Relaxed structures: MoTe2

In strained MoTe2, one Mo atom in 8 was replaced by Fe or W. All runs used one cell of 24 atoms, in which the atoms and the lattice normal to the strained plane relaxed.

MoTe2 (P63/mmc), under +2% of biaxial strain in the (0001) plane, relaxed in rev-vdW-DF2 (VASP):
{"group": "P6_3/mmc", "cell": {"a": 3.604, "c": 13.9}, "sites": [["Mo", "2c", "1/3", "2/3", 0.25], ["Te", "4f", "1/3", "2/3", 0.6212]]}

Fe substituting for Mo in MoTe2 (P63/mmc), under +2% of biaxial strain in the (0001) plane, 1 in 8, spin-polarized, relaxed in rev-vdW-DF2 (VASP):
{"group": "P-6m2", "cell": {"a": 7.209, "c": 13.781}, "sites": [["Fe", "1a", 0, 0, 0], ["Mo", "1f", "2/3", "1/3", 0.5], ["Mo", "3j", 0.505, 0.01, 0], ["Mo", "3k", 0.1666, 0.3333, 0.5], ["Te", "2g", 0, 0, 0.3703], ["Te", "2i", "2/3", "1/3", 0.1331], ["Te", "6n", 0.0006, 0.5003, 0.37], ["Te", "6n", 0.1616, 0.3233, 0.1238]]}

W substituting for Mo in MoTe2 (P63/mmc), under +2% of biaxial strain in the (0001) plane, 1 in 8, relaxed in rev-vdW-DF2 (VASP):
{"group": "P-6m2", "cell": {"a": 7.209, "c": 13.906}, "sites": [["Mo", "1f", "2/3", "1/3", 0.5], ["Mo", "3j", 0.5003, 0.0007, 0], ["Mo", "3k", 0.1667, 0.3333, 0.5], ["Te", "2g", 0, 0, 0.3712], ["Te", "2i", "2/3", "1/3", 0.1289], ["Te", "6n", 0.1668, 0.3336, 0.1288], ["Te", "6n", 0.5, 0, 0.3713], ["W", "1a", 0, 0, 0]]}
